Relaxed structures: K4CuAlF8

The amount of O in K4CuAlF8 was varied, by putting it in place of one F atom (site 5 of 5) in cells of 28 and 14 atoms. In each cell the atoms and the lattice relaxed.

O substituting for F (site 5 of 5) in K4CuAlF8 (C2/m), 6.25% O, relaxed in PBEsol (Quantum ESPRESSO):
28
Lattice="6.6634 1.9798 -0.126 -0.0003 7.9199 -0.0005 -2.4467 3.9595 7.9625" pbc="T T T"
F 6.652 3.963 -0.121
Cu 6.66 5.943 -0.126
F 1.887 3.961 0.624
F 1.895 7.927 0.589
K 4.369 7.941 1.228
K 4.357 3.95 1.309
F -0.687 7.928 2.233
F -0.701 3.903 2.288
K 1.174 5.967 2.436
K 1.134 1.967 2.49
F 3.709 5.883 3.318
F 3.65 9.912 3.307
Al 5.439 6.221 3.85
F 5.437 11.684 3.85
O 5.438 7.969 3.851
Al 5.436 9.767 3.85
F 0.506 3.905 4.506
F 0.558 7.931 4.521
K 3.073 11.869 5.335
K 3.044 7.942 5.394
F 4.915 5.879 5.537
F 4.896 9.91 5.593
K -0.146 9.89 6.524
K -0.154 5.963 6.592
F 2.327 5.936 7.202
F 2.315 9.909 7.237
Cu 4.216 5.943 7.827
F -2.439 9.902 7.948

O substituting for F (site 5 of 5) in K4CuAlF8 (C2/m), 12.5% O, spin-polarized, relaxed in PBEsol (Quantum ESPRESSO) (doubtful):
14
Lattice="0 -3.7847 0 -6.7181 1.8923 0.1228 2.4629 0 -8.0094" pbc="T T T"
F -2.413 -1.892 -7.31
K 0.081 -1.892 -6.501
F 1.776 0 -5.794
K -3.135 0 -5.301
F -0.587 0 -4.557
O 1.231 -1.892 -4.005
Al 1.231 0 -4.005
F -3.668 -1.892 -3.33
K -1.12 -1.892 -2.585
F -6.032 -1.892 -2.092
K -4.336 0 -1.386
F -1.842 0 -0.576
F 0 -1.892 0
Cu 0 0 0
